Crystal record: CaPd2Pt2Ag (Imm2)

CaPd2Pt2Ag was derived from SrPd4Ag (F-43m) by replacing 50% of the Pd by Pt in an ordered pattern, then replacing Sr by Ca.

How was it computed?
PBEsol: plane-wave DFT (our DFT code), gave the structure
HSE06: hybrid DFT (our DFT code), relaxed for itself
SevenNet-0: machine-learned potential, relaxed for itself
r2SCAN: meta-GGA DFT (our DFT code), relaxed for itself

Computing times, on virtual CPUs of a shared AMD EPYC server
Method | k-points | One run
PBEsol (our DFT code) | 9×9×9 | 86 s on 1 CPU
r2SCAN (our DFT code) | 9×9×9 | 88 s on 1 CPU
MS-B86bl (VASP) | 9×9×9 | not given
HSE06 (our DFT code) | 7×7×7 | 73 s on 6 CPUs
HSEsol (our DFT code) | 7×7×7 | 70 s on 6 CPUs
SevenNet-0 | n/a | under 1 s on 1 CPU
PBEsol+DMFT (w2dynamics) | 8×8×8 | not given
One run is the wall time to compute the 6-atom cell from scratch, at fixed geometry with those k-points, plus any analysis of its bands, orbitals and charges, which differs between methods. DMFT's k-points and times are for primitive cells, which can have fewer atoms, and one run covers its bands and all the iterations of its loop.

HSE06 tends to make a metal's bands too wide and its moments too large, so a GGA is often nearer to measurement. The density of states is a broadened average over interpolated bands, and can be 20% or more from the value at the Fermi level itself.

Where are the atoms?
data_CaPd2Pt2Ag
_symmetry_space_group_name_H-M 'Imm2'
_symmetry_Int_Tables_number 44
_cell_length_a 5.268
_cell_length_b 5.275
_cell_length_c 7.469
_cell_angle_alpha 90
_cell_angle_beta 90
_cell_angle_gamma 90
loop_
_atom_site_label
_atom_site_fract_x
_atom_site_fract_y
_atom_site_fract_z
Ca1 0 0 0.001
Pd1 0.2493 0 0.6243
Pt1 0 0.2499 0.3747
Ag1 0.5 0 0.2511

What is known of its stability?
At 0 K, PBEsol finds no imaginary vibration at the zone centre.

What does the calculation predict?
Property | PBEsol | HSE06 | SevenNet-0 | r2SCAN
Formation energy (eV/atom) | −0.428 | −0.532 | −0.455 | −0.500
Volume per atom (Å³) | 17.30 | 17.78 | 18.19 | 17.71
Bulk modulus (GPa) | 150 | n/a | 131 | 142
Density of states at E_F (states/eV per atom) | 0.59 | 0.42 | n/a | 0.55
Shear modulus (GPa) | 63 | n/a | 42 | 57
Debye temperature from elasticity (K) | 295 | n/a | 243 | 282
Highest phonon at Γ (cm⁻¹) | 282 | n/a | 236 | 273

It has no band gap in PBEsol, and the states at the Fermi level are mainly Pt d and Pd d. It has none in HSE06 or HSEsol either. Dynamical mean-field theory (PBEsol+DMFT in w2dynamics; U = 5.1 eV and J = 0.7 eV on Pd d) describes the paramagnet at 600 K. Such results depend on U and J. The paramagnet is a Fermi liquid. It has a mass enhancement of 1.0 and no large unscreened d moment.